ZrSi5Ge6 (Pmm2)

This crystal was derived from SnSi5Ge6 (Pmm2; itself made from SiGe by substitution) by replacing Sn by Zr.

How was it computed?
Structure relaxed by PBEsol in the program VASP. Relaxed separately: the machine-learned potential PET-OMAD-S.

Computing times, on virtual CPUs of a shared server
Method | k-points | One run
PBEsol (VASP) | 8×3×5 | 3.3 min on 2 CPUs
PET-OMAD-S | n/a | under 1 s on 1 CPU
One run is the wall time to compute the 12-atom cell from scratch, at fixed geometry with those k-points, plus any analysis of its bands, orbitals and charges, which differs between methods.

A machine-learned potential finds that this structure, once disturbed, distorts and gains at least 102 meV per atom. The density of states is a broadened average over interpolated bands, and can be 20% or more from the value at the Fermi level itself.

Where are the atoms?
The crystal is orthorhombic, Pmm2 (No. 25), with a = 3.914 Å, b = 12.157 Å, c = 5.654 Å. Its sites are Si 2g (0, 0.1577, 0.993), 1c (1/2, 0, 0.493), 2h (1/2, 0.3212, 0.500); Ge 2h (1/2, 0.1617, 0.240), 1a (0, 0, 0.742), 2g (0, 0.3158, 0.746), 1d (1/2, 1/2, 0.307); Zr 1b (0, 1/2, 0.998).

What does the calculation predict?
Property | Method and value
Formation energy (eV/atom) | PBEsol gives 0.147, PET-OMAD-S gives 0.128
Volume per atom (Å³) | PBEsol gives 22.42, PET-OMAD-S gives 22.39
Density of states within 0.4 eV of E_F (states/eV per atom) | PBEsol gives 0.18

It has no band gap in PBEsol, and the states at the Fermi level are mainly Zr d and Ge p. The tight-binding model GFN1-xTB has no result, as it failed a test of convergence.

What is known of its stability?
At 0 K, PET-OMAD-S finds it unstable, with imaginary vibration at the zone centre (down to 34i cm⁻¹). In PBEsol it is unstable against its elements.